Relaxed structures: SrSnO3

In SrSnO3, every O atom was replaced by S or Se. Each began in the structure of SrSnO3, and the atoms and the lattice relaxed within its symmetry.

SrSnO3 (P63mc), unstable to distortion according to a learned potential, relaxed in r2SCAN (our DFT code):
{"group": "P6_3mc", "cell": {"a": 5.89, "c": 5.492}, "sites": [["O", "6c", 0.1534, 0.3068, 0.6781], ["Sn", "2a", 0, 0, 0.4297], ["Sr", "2b", "1/3", "2/3", 0.382]]}

SrSnO3 (P63mc), unstable to distortion according to a learned potential, relaxed in PBE (VASP):
{"group": "P6_3mc", "cell": {"a": 6.044, "c": 5.587}, "sites": [["O", "6c", 0.1516, 0.3032, 0.6729], ["Sn", "2a", 0, 0, 0.4243], ["Sr", "2b", "1/3", "2/3", 0.403]]}

SrSnO3 (P63mc), unstable to distortion according to a learned potential, relaxed in r2SCAN+rVV10 (VASP):
{"group": "P6_3mc", "cell": {"a": 5.811, "c": 5.474}, "sites": [["O", "6c", 0.156, 0.312, 0.6823], ["Sn", "2a", 0, 0, 0.434], ["Sr", "2b", "1/3", "2/3", 0.3653]]}

SrSnS3 (P63mc), unstable to distortion according to a learned potential, relaxed in PBE (VASP):
{"group": "P6_3mc", "cell": {"a": 6.901, "c": 6.443}, "sites": [["S", "6c", 0.1674, 0.3347, 0.6912], ["Sn", "2a", 0, 0, 0.4505], ["Sr", "2b", "1/3", "2/3", 0.322]]}

SrSnS3 (P63mc), unstable to distortion according to a learned potential, relaxed in r2SCAN+rVV10 (VASP):
{"group": "P6_3mc", "cell": {"a": 6.805, "c": 6.324}, "sites": [["S", "6c", 0.1686, 0.3371, 0.6962], ["Sn", "2a", 0, 0, 0.4527], ["Sr", "2b", "1/3", "2/3", 0.3049]]}

SrSnSe3 (P63mc), unstable to distortion according to a learned potential, relaxed in PBE (VASP):
{"group": "P6_3mc", "cell": {"a": 7.159, "c": 6.752}, "sites": [["Se", "6c", 0.1731, 0.3463, 0.6947], ["Sn", "2a", 0, 0, 0.4561], ["Sr", "2b", "1/3", "2/3", 0.3058]]}

SrSnSe3 (P63mc), unstable to distortion according to a learned potential, relaxed in r2SCAN+rVV10 (VASP):
{"group": "P6_3mc", "cell": {"a": 7.125, "c": 6.612}, "sites": [["Se", "6c", 0.1712, 0.3424, 0.6968], ["Sn", "2a", 0, 0, 0.4556], ["Sr", "2b", "1/3", "2/3", 0.3002]]}
